Computed properties of In3GaSe2S2 (R3m)

The starting structure is that of InSe (R3m), with 1/2 of the Se replaced by S and 1/4 of the In replaced by Ga in one ordered arrangement.

Structure relaxed by PBE+D3(BJ) in the program VASP. Relaxed separately: the machine-learned potential MACE-MPA-0+D3(BJ).

Computing times, on virtual CPUs of a shared server
Method | k-points | One run
PBE+D3(BJ) (VASP) | 7×7×7 | 4.1 min on 2 CPUs
MACE-MPA-0+D3(BJ) | n/a | under 1 s on 1 CPU
One run is the wall time to compute the 8-atom cell from scratch, at fixed geometry with those k-points, plus any analysis of its bands, orbitals and charges, which differs between methods.

The formation energy's elemental references include the S8 molecule. A review of the runs doubts the band gap from BLYP+D3 (SIESTA), as the k-points may have missed a band edge, or a crossing of bands.

data_In3GaSe2S2
_symmetry_space_group_name_H-M 'R3m'
_symmetry_Int_Tables_number 160
_cell_length_a 3.881
_cell_length_b 3.881
_cell_length_c 48.548
_cell_angle_alpha 90
_cell_angle_beta 90
_cell_angle_gamma 120
loop_
_atom_site_label
_atom_site_fract_x
_atom_site_fract_y
_atom_site_fract_z
S1 0 0 0.415
S2 0 0 0.9108
Ga1 0 0 0.5576
Se1 0 0 0.3049
Se2 0 0 0.8087
In1 0 0 0.0573
In2 0 0 0.9998
In3 0 0 0.5035

At 0 K, MACE-MPA-0+D3(BJ) finds no imaginary vibration in a supercell of 32 atoms.

Band gap (eV): PBE+D3(BJ) gives 0.52
Formation energy (eV/atom): PBE+D3(BJ) gives −0.525, MACE-MPA-0+D3(BJ) gives −0.550
Volume per atom (Å³): PBE+D3(BJ) gives 26.39, MACE-MPA-0+D3(BJ) gives 27.08
Bulk modulus (GPa): MACE-MPA-0+D3(BJ) gives 30
Harmonic-mean electron mass (m_e): PBE+D3(BJ) gives 0.135

In PBE+D3(BJ) the gap is nearly direct; the valence edge is mainly S p and Se p. Local-orbital BLYP+D3 in the program SIESTA disagrees on the formation energy, giving −0.706 eV/atom.